Zn4SSe2Te (Aem2)

Zn4SSe2Te was modelled from Zn4SSe2Te (I-4; itself made from ZnSe by substitution) by rearranging the S and Se atoms into a pattern of space group Aem2.

We optimised the atoms and lattice with plane-wave PBE in VASP, keeping the symmetry. We then ran the hybrid HSE06@PBE (GPAW) on the result. For comparison we relaxed it with the machine-learned potential PET-OMat-S.

Computing times, on virtual CPUs of a shared server
Method | k-points | One run
PBE (VASP) | 4×4×3 | not given
GLLB-SC (GPAW) | 4×4×3 | 6.5 min on 2 CPUs
HSE06@PBE (GPAW) | 2×2×2 | 4.8 min on 4 CPUs
PET-OMat-S | n/a | under 1 s on 1 CPU
One run is the wall time to compute the 16-atom cell from scratch, at fixed geometry with those k-points, plus any analysis of its bands, orbitals and charges, which differs between methods.

Spin-orbit coupling is left out of the properties listed below, though the crystal holds Te. The formation energy's elemental references include the S8 molecule.

The crystal is orthorhombic (Aem2). Its primitive cell in POSCAR format:
Zn4SSe2Te
1.0
-2.8895 -5.7633 2.8895
-2.8895 5.7633 2.8895
-5.7856 0 -5.7856
S Se Zn Te
2 4 8 2
Direct
0.0002 0.9998 0
0.5002 0.4998 0
0.4996 0.5004 0.5
0.5 0 0.2429
0 0.5 0.7571
0.9996 0.0004 0.5
0.3621 0.1379 0.0085
0.873 0.627 0.5137
0.3718 0.6065 0.7595
0.8718 0.1065 0.2405
0.8621 0.6379 0.9915
0.373 0.127 0.4863
0.3935 0.6282 0.2405
0.8935 0.1282 0.7595
0.4999 0.0001 0.7527
0.9999 0.5001 0.2473

Property | PBE | HSE06@PBE | PET-OMat-S
Band gap (eV) | 1.11 | 2.04 | n/a
Formation energy (eV/atom) | −0.644 | n/a | −0.653
Volume per atom (Å³) | 24.09 | n/a | 24.12
Bulk modulus (GPa) | n/a | n/a | 54

In PBE the gap is direct in this ordered cell; the valence edge is mainly Se p and Te p. The force field Stillinger-Weber disagrees on the bulk modulus, giving 76 GPa.

At 0 K, PET-OMat-S finds no imaginary vibration at the zone centre. In PBE another ordering, of space group Fmm2, lies 7 meV/atom lower.